Relaxed structures: AgAsO3

In AgAsO3, one Ag atom in 8 was replaced by Li or Cu. All runs used one cell of 40 atoms, in which the atoms and the lattice relaxed.

AgAsO3 (R-3), relaxed in r2SCAN+rVV10:
{"group": "R-3", "cell": {"a": 4.885, "c": 17.08}, "sites": [["Ag", "6c", 0, 0, 0.1457], ["As", "6c", 0, 0, 0.3357], ["O", "18f", 0.0035, 0.3847, 0.9393]]}

Li substituting for Ag in AgAsO3 (R-3), 1 in 8, relaxed in r2SCAN:
{"group": "R3", "cell": {"a": 9.787, "c": 17.138}, "sites": [["Ag", "3a", 0, 0, 0.8553], ["Ag", "9b", 0.004, 0.4998, 0.8558], ["Ag", "9b", 0.0044, 0.5028, 0.1472], ["As", "3a", 0, 0, 0.3332], ["As", "3a", 0, 0, 0.6661], ["As", "9b", 0.0002, 0.5002, 0.3376], ["As", "9b", 0.1667, 0.8322, 0.9988], ["Li", "3a", 0, 0, 0.0924], ["O", "9b", 0.0019, 0.6925, 0.0621], ["O", "9b", 0.0024, 0.189, 0.0626], ["O", "9b", 0.0241, 0.1654, 0.7292], ["O", "9b", 0.0256, 0.8571, 0.6082], ["O", "9b", 0.0268, 0.3578, 0.6086], ["O", "9b", 0.1434, 0.6687, 0.6082], ["O", "9b", 0.1665, 0.141, 0.2724], ["O", "9b", 0.1677, 0.0253, 0.3936]]}

Li substituting for Ag in AgAsO3 (R-3), 1 in 8, relaxed in PBEsol:
{"group": "R3", "cell": {"a": 9.83, "c": 16.927}, "sites": [["Ag", "3a", 0, 0, 0.8563], ["Ag", "9b", 0.0042, 0.503, 0.1461], ["Ag", "9b", 0.1652, 0.335, 0.19], ["As", "3a", 0, 0, 0.3326], ["As", "3a", 0, 0, 0.6665], ["As", "9b", 0.1661, 0.3336, 0.6711], ["As", "9b", 0.1661, 0.8315, 0.9985], ["Li", "3a", 0, 0, 0.0953], ["O", "9b", 0.0016, 0.6927, 0.0635], ["O", "9b", 0.0034, 0.1895, 0.0637], ["O", "9b", 0.0236, 0.1652, 0.7308], ["O", "9b", 0.0265, 0.3579, 0.6071], ["O", "9b", 0.0266, 0.8578, 0.6071], ["O", "9b", 0.1436, 0.6694, 0.6066], ["O", "9b", 0.1664, 0.1419, 0.2707], ["O", "9b", 0.1678, 0.0258, 0.3945]]}

Li substituting for Ag in AgAsO3 (R-3), 1 in 8, relaxed in r2SCAN+rVV10:
{"group": "R3", "cell": {"a": 9.76, "c": 16.997}, "sites": [["Ag", "3a", 0, 0, 0.8551], ["Ag", "9b", 0.0031, 0.4995, 0.8554], ["Ag", "9b", 0.0043, 0.5024, 0.1476], ["As", "3a", 0, 0, 0.3326], ["As", "3a", 0, 0, 0.6661], ["As", "9b", 0.0001, 0.5003, 0.3379], ["As", "9b", 0.1669, 0.8324, 0.9985], ["Li", "3a", 0, 0, 0.0964], ["O", "9b", 0.0023, 0.1885, 0.0631], ["O", "9b", 0.0024, 0.6922, 0.0625], ["O", "9b", 0.0241, 0.1655, 0.7299], ["O", "9b", 0.0249, 0.8566, 0.6079], ["O", "9b", 0.0269, 0.3573, 0.6082], ["O", "9b", 0.1436, 0.6686, 0.6077], ["O", "9b", 0.1668, 0.1408, 0.2712], ["O", "9b", 0.1675, 0.0246, 0.3934]]}

Cu substituting for Ag in AgAsO3 (R-3), 1 in 8, relaxed in r2SCAN:
{"group": "R3", "cell": {"a": 9.802, "c": 17.189}, "sites": [["Ag", "3a", 0, 0, 0.8546], ["Ag", "9b", 0.0052, 0.502, 0.1474], ["Ag", "9b", 0.0163, 0.5062, 0.8551], ["As", "3a", 0, 0, 0.3344], ["As", "3a", 0, 0, 0.6647], ["As", "9b", 0.0023, 0.5027, 0.3367], ["As", "9b", 0.1677, 0.8322, 0.999], ["Cu", "3a", 0, 0, 0.0948], ["O", "9b", 0.0011, 0.1929, 0.0641], ["O", "9b", 0.0024, 0.6915, 0.0616], ["O", "9b", 0.024, 0.1643, 0.728], ["O", "9b", 0.0243, 0.8558, 0.607], ["O", "9b", 0.0274, 0.3577, 0.6089], ["O", "9b", 0.1442, 0.6678, 0.6091], ["O", "9b", 0.1665, 0.1396, 0.2732], ["O", "9b", 0.1672, 0.0245, 0.3939]]}

Cu substituting for Ag in AgAsO3 (R-3), 1 in 8, relaxed in PBEsol:
{"group": "R3", "cell": {"a": 9.855, "c": 16.956}, "sites": [["Ag", "3a", 0, 0, 0.8559], ["Ag", "9b", 0.0045, 0.5013, 0.1464], ["Ag", "9b", 0.0086, 0.5028, 0.8563], ["As", "3a", 0, 0, 0.3335], ["As", "3a", 0, 0, 0.6653], ["As", "9b", 0.0019, 0.502, 0.3372], ["As", "9b", 0.1671, 0.8312, 0.9987], ["Cu", "3a", 0, 0, 0.0902], ["O", "9b", 0.002, 0.1923, 0.0658], ["O", "9b", 0.0023, 0.6914, 0.0631], ["O", "9b", 0.0236, 0.1642, 0.7299], ["O", "9b", 0.0253, 0.8566, 0.606], ["O", "9b", 0.0272, 0.3579, 0.6077], ["O", "9b", 0.1442, 0.6685, 0.6076], ["O", "9b", 0.1663, 0.1405, 0.2713], ["O", "9b", 0.1672, 0.0248, 0.3949]]}

Cu substituting for Ag in AgAsO3 (R-3), 1 in 8, relaxed in r2SCAN+rVV10:
{"group": "R3", "cell": {"a": 9.773, "c": 17.047}, "sites": [["Ag", "3a", 0, 0, 0.8542], ["Ag", "9b", 0.0049, 0.5014, 0.1479], ["Ag", "9b", 0.0156, 0.5062, 0.8546], ["As", "3a", 0, 0, 0.334], ["As", "3a", 0, 0, 0.6646], ["As", "9b", 0.0021, 0.503, 0.337], ["As", "9b", 0.1673, 0.3354, 0.9988], ["Cu", "3a", 0, 0, 0.0975], ["O", "9b", 0.0008, 0.1925, 0.0646], ["O", "9b", 0.0029, 0.6912, 0.062], ["O", "9b", 0.0234, 0.855, 0.6066], ["O", "9b", 0.024, 0.1644, 0.7285], ["O", "9b", 0.0274, 0.3571, 0.6084], ["O", "9b", 0.1446, 0.6676, 0.6087], ["O", "9b", 0.1668, 0.1394, 0.2723], ["O", "9b", 0.167, 0.0236, 0.394]]}
